Relaxed structures: Bi2Sb2Se3Te3

In Bi2Sb2Se3Te3, every Bi atom was replaced by Sc, Ga or As. Each began in the structure of Bi2Sb2Se3Te3, and the atoms and the lattice relaxed within its symmetry.

Bi2Sb2Se3Te3 (Cm), unstable to distortion according to a learned potential, relaxed in PBE+D3(BJ) (GPAW):
{"group": "Cm", "cell": {"a": 15.019, "b": 4.15, "c": 9.394, "beta": 94.53}, "sites": [["Bi", "2a", 0.0152, 0, 0.7897], ["Bi", "2a", 0.4788, 0.5, 0.2048], ["Sb", "2a", 0.2387, 0, 0.2097], ["Sb", "2a", 0.2723, 0.5, 0.8073], ["Se", "2a", 0.0679, 0.5, 0.3597], ["Se", "2a", 0.3313, 0.5, 0.3645], ["Se", "2a", 0.359, 0, 0.0164], ["Te", "2a", 0.1378, 0.5, 0.0097], ["Te", "2a", 0.1776, 0, 0.6261], ["Te", "2a", 0.4215, 0, 0.6122]]}

Bi2Sb2Se3Te3 (Cm), unstable to distortion according to a learned potential, relaxed in LDA (CP2K):
{"group": "Cm", "cell": {"a": 15.058, "b": 4.156, "c": 9.326, "beta": 95.02}, "sites": [["Bi", "2a", 0.0156, 0, 0.7864], ["Bi", "2a", 0.4762, 0.5, 0.2036], ["Sb", "2a", 0.239, 0, 0.2107], ["Sb", "2a", 0.2722, 0.5, 0.8109], ["Se", "2a", 0.0655, 0.5, 0.3574], ["Se", "2a", 0.3324, 0.5, 0.3658], ["Se", "2a", 0.3584, 0, 0.0178], ["Te", "2a", 0.1383, 0.5, 0.0127], ["Te", "2a", 0.1785, 0, 0.6273], ["Te", "2a", 0.424, 0, 0.6076]]}

Sc2Sb2Se3Te3 (Cm), relaxed in PBE+D3(BJ) (GPAW):
{"group": "Cm", "cell": {"a": 13.714, "b": 3.842, "c": 9.912, "beta": 91.99}, "sites": [["Sb", "2a", 0.2406, 0, 0.2097], ["Sb", "2a", 0.2689, 0.5, 0.7701], ["Sc", "2a", 0.0029, 0, 0.1927], ["Sc", "2a", 0.4832, 0.5, 0.8444], ["Se", "2a", 0.0708, 0.5, 0.3438], ["Se", "2a", 0.34, 0.5, 0.3448], ["Se", "2a", 0.3926, 0, 0.0293], ["Te", "2a", 0.1237, 0.5, 0.9851], ["Te", "2a", 0.1445, 0, 0.6419], ["Te", "2a", 0.4328, 0, 0.6382]]}

Sc2Sb2Se3Te3 (Cm), relaxed in LDA (CP2K):
{"group": "Cm", "cell": {"a": 13.62, "b": 3.837, "c": 9.997, "beta": 92.89}, "sites": [["Sb", "2a", 0.2444, 0, 0.2076], ["Sb", "2a", 0.265, 0.5, 0.7726], ["Sc", "2a", 0.0096, 0, 0.1901], ["Sc", "2a", 0.4784, 0.5, 0.8473], ["Se", "2a", 0.0724, 0.5, 0.3416], ["Se", "2a", 0.3467, 0.5, 0.3373], ["Se", "2a", 0.3956, 0, 0.0297], ["Te", "2a", 0.1209, 0.5, 0.9844], ["Te", "2a", 0.1374, 0, 0.6475], ["Te", "2a", 0.4295, 0, 0.642]]}

Ga2Sb2Se3Te3 (Cm), unstable to distortion according to a learned potential, relaxed in PBE+D3(BJ) (GPAW):
{"group": "Cm", "cell": {"a": 14.882, "b": 3.919, "c": 9.379, "beta": 99.76}, "sites": [["Ga", "2a", 0.0455, 0, 0.7565], ["Ga", "2a", 0.4555, 0.5, 0.2462], ["Sb", "2a", 0.2334, 0, 0.2038], ["Sb", "2a", 0.2782, 0.5, 0.8071], ["Se", "2a", 0.0558, 0.5, 0.3223], ["Se", "2a", 0.326, 0.5, 0.3808], ["Se", "2a", 0.3656, 0, 0.0462], ["Te", "2a", 0.1284, 0.5, 0.9716], ["Te", "2a", 0.1809, 0, 0.6038], ["Te", "2a", 0.4308, 0, 0.6617]]}

Ga2Sb2Se3Te3 (Cm), unstable to distortion according to a learned potential, relaxed in LDA (CP2K):
{"group": "Cm", "cell": {"a": 14.93, "b": 3.903, "c": 9.317, "beta": 100.38}, "sites": [["Ga", "2a", 0.0447, 0, 0.7537], ["Ga", "2a", 0.4557, 0.5, 0.2478], ["Sb", "2a", 0.2349, 0, 0.2043], ["Sb", "2a", 0.2768, 0.5, 0.8095], ["Se", "2a", 0.055, 0.5, 0.32], ["Se", "2a", 0.3289, 0.5, 0.3822], ["Se", "2a", 0.3652, 0, 0.0472], ["Te", "2a", 0.1283, 0.5, 0.9719], ["Te", "2a", 0.1793, 0, 0.6041], ["Te", "2a", 0.4312, 0, 0.6595]]}

As2Sb2Se3Te3 (Cm), relaxed in PBE+D3(BJ) (GPAW):
{"group": "Cm", "cell": {"a": 14.187, "b": 3.985, "c": 9.509, "beta": 96.31}, "sites": [["As", "2a", 0.0197, 0, 0.7669], ["As", "2a", 0.474, 0.5, 0.2258], ["Sb", "2a", 0.2293, 0, 0.1954], ["Sb", "2a", 0.28, 0.5, 0.8253], ["Se", "2a", 0.0646, 0.5, 0.3515], ["Se", "2a", 0.3361, 0.5, 0.3633], ["Se", "2a", 0.3689, 0, 0.032], ["Te", "2a", 0.1241, 0.5, 0.9932], ["Te", "2a", 0.177, 0, 0.6317], ["Te", "2a", 0.4263, 0, 0.615]]}
